Relaxed structures: BaPbSSe

In BaPbSSe, every Ba atom was replaced by Ca or Sr. Each began in the structure of BaPbSSe, and the atoms and the lattice relaxed within its symmetry.

BaPbSSe (R3m), relaxed in PBEsol (VASP):
{"group": "R3m", "cell": {"a": 4.409, "c": 21.502}, "sites": [["Ba", "3a", 0, 0, 0.9999], ["Pb", "3a", 0, 0, 0.4936], ["S", "3a", 0, 0, 0.7482], ["Se", "3a", 0, 0, 0.2404]]}

BaPbSSe (R3m), relaxed in LDA (GPAW):
{"group": "R3m", "cell": {"a": 4.371, "c": 21.329}, "sites": [["Ba", "3a", 0, 0, 0.9998], ["Pb", "3a", 0, 0, 0.4935], ["S", "3a", 0, 0, 0.7489], ["Se", "3a", 0, 0, 0.2399]]}

BaPbSSe (R3m), relaxed in r2SCAN (VASP):
{"group": "R3m", "cell": {"a": 4.47, "c": 21.771}, "sites": [["Ba", "3a", 0, 0, 0.9999], ["Pb", "3a", 0, 0, 0.4938], ["S", "3a", 0, 0, 0.7484], ["Se", "3a", 0, 0, 0.24]]}

BaPbSSe (R3m), relaxed in HSE06 (VASP):
{"group": "R3m", "cell": {"a": 4.455, "c": 21.784}, "sites": [["Ba", "3a", 0, 0, 0.9999], ["Pb", "3a", 0, 0, 0.4939], ["S", "3a", 0, 0, 0.7483], ["Se", "3a", 0, 0, 0.2401]]}

CaPbSSe (R3m), relaxed in LDA (GPAW):
{"group": "R3m", "cell": {"a": 4.104, "c": 20.4}, "sites": [["Ca", "3a", 0, 0, 0.0004], ["Pb", "3a", 0, 0, 0.5068], ["S", "3a", 0, 0, 0.2604], ["Se", "3a", 0, 0, 0.7502]]}

CaPbSSe (R3m), relaxed in r2SCAN (VASP):
{"group": "R3m", "cell": {"a": 4.201, "c": 20.848}, "sites": [["Ca", "3a", 0, 0, 0.9995], ["Pb", "3a", 0, 0, 0.4935], ["S", "3a", 0, 0, 0.7396], ["Se", "3a", 0, 0, 0.2494]]}

CaPbSSe (R3m), relaxed in HSE06 (VASP):
{"group": "R3m", "cell": {"a": 4.197, "c": 20.829}, "sites": [["Ca", "3a", 0, 0, 0.9996], ["Pb", "3a", 0, 0, 0.4935], ["S", "3a", 0, 0, 0.7399], ["Se", "3a", 0, 0, 0.2491]]}

SrPbSSe (R3m), relaxed in LDA (GPAW):
{"group": "R3m", "cell": {"a": 4.232, "c": 20.832}, "sites": [["Pb", "3a", 0, 0, 0.4933], ["S", "3a", 0, 0, 0.7442], ["Se", "3a", 0, 0, 0.245], ["Sr", "3a", 0, 0, 0.9996]]}

SrPbSSe (R3m), held on the lattice of BaPbSSe, relaxed in PBEsol (VASP):
{"group": "R3m", "cell": {"a": 4.409, "c": 21.502}, "sites": [["Pb", "3a", 0, 0, 0.4939], ["S", "3a", 0, 0, 0.7438], ["Se", "3a", 0, 0, 0.2442], ["Sr", "3a", 0, 0, 0.0002]]}

SrPbSSe (R3m), held on the lattice of BaPbSSe, relaxed in LDA (GPAW):
{"group": "R3m", "cell": {"a": 4.371, "c": 21.33}, "sites": [["Pb", "3a", 0, 0, 0.4938], ["S", "3a", 0, 0, 0.7439], ["Se", "3a", 0, 0, 0.2443], ["Sr", "3a", 0, 0, 0.0001]]}

SrPbSSe (R3m), held on the lattice of BaPbSSe, relaxed in r2SCAN (VASP):
{"group": "R3m", "cell": {"a": 4.471, "c": 21.773}, "sites": [["Pb", "3a", 0, 0, 0.5057], ["S", "3a", 0, 0, 0.2565], ["Se", "3a", 0, 0, 0.7559], ["Sr", "3a", 0, 0, 0.9998]]}

SrPbSSe (R3m), held on the lattice of BaPbSSe, relaxed in HSE06 (VASP):
{"group": "R3m", "cell": {"a": 4.456, "c": 21.785}, "sites": [["Pb", "3a", 0, 0, 0.4943], ["S", "3a", 0, 0, 0.7437], ["Se", "3a", 0, 0, 0.2438], ["Sr", "3a", 0, 0, 0.0003]]}
